K2SiGeH6 (Pm)

This crystal was modelled from RbSiH3 (P21/m) by replacing 50% of the Si by Ge in an ordered pattern, then replacing Rb by K.

We optimised the atoms and lattice with plane-wave r2SCAN in our DFT code, keeping the symmetry. We then ran the hybrid HSE06 (VASP) and the hybrid r2SCANh+SOC (our DFT code) on the result. For comparison we relaxed it with PBEsol (our DFT code).

Computing times, on virtual CPUs of a shared AMD EPYC server
Method | k-points | One run
r2SCAN (our DFT code) | 5×5×4 | 33 s on 1 CPU
PBEsol (our DFT code) | 5×5×4 | 25 s on 1 CPU
mBJ (VASP) | 5×5×4 | not given
SCAN+rVV10 (VASP) | 5×5×4 | not given
HSE06 (VASP) | 3×3×2 | not given
r2SCANh+SOC (our DFT code) | 3×3×2 | 1.9 min on 2 CPUs
HSE06+BSE (VASP) | 7×6×5 | not given
One run is the wall time to compute the 10-atom cell from scratch, at fixed geometry with those k-points, plus any analysis of its bands, orbitals and charges, which differs between methods. The time of a method with +BSE in its name includes its semilocal bands and screening, but not the run whose gap it borrows.

r2SCANh is a global hybrid on r2SCAN.

Monoclinic, Pm (No. 6), with a = 4.777 Å, b = 5.328 Å, c = 6.892 Å, β = 110.0°
H 1a (0.106, 0, 0.832), 1b (0.874, 1/2, 0.159), 2c (0.352, 0.217, 0.651), 2c (0.654, 0.289, 0.349)
Ge 1a (0.435, 0, 0.823)
Si 1b (0.568, 1/2, 0.186)
K 1a (0.115, 0, 0.252), 1b (0.890, 1/2, 0.750)

Si has 3 H at 1.53 to 1.54 Å; Ge has 3 H at 1.59 to 1.61 Å.

Property | Method and value
Band gap (eV) | r2SCAN gives 2.43, HSE06 gives 2.96, PBEsol gives 2.07, r2SCANh+SOC gives 2.96
Formation energy (eV/atom) | r2SCAN gives −0.181, PBEsol gives −0.150
Volume per atom (Å³) | r2SCAN gives 16.48, PBEsol gives 15.62
Mean static permittivity | r2SCAN gives 6.8, PBEsol gives 7.6
Bulk modulus (GPa) | PBEsol gives 14
Harmonic-mean electron mass (m_e) | r2SCAN gives 0.657, PBEsol gives 0.863

In r2SCAN the gap is indirect; the valence edge is mainly Si p and Ge p; the conduction edge is mainly Ge p, Si p and H s. Excitons were added by the Bethe-Salpeter equation (HSE06+BSE, in VASP), on r2SCAN bands moved rigidly to the gap of HSE06. In tests, such excitons' binding energies lay 10 to 90% above those of published calculations. The ions are held still. In a polar crystal their screening weakens the real binding, at times severalfold if it is well under 1 eV. The equation's k-mesh and limited bands can put its refractive index 5% off, or 10% near the absorption edge. HSE06's gap is often 1 to 3 eV too narrow in a wide-gap crystal, and about 1 eV in a thin film, which puts the excitons too low by as much, and an index up to 15% too high. In HSE06+BSE, the lowest direct exciton's binding energy is 0.64 eV, the lowest bright exciton's energy is 2.61 eV and the mean refractive index at 589 nm is 2.46. The binding energy counts from the smallest direct gap, and that exciton is bright.

At 0 K, r2SCAN finds no imaginary vibration at the zone centre.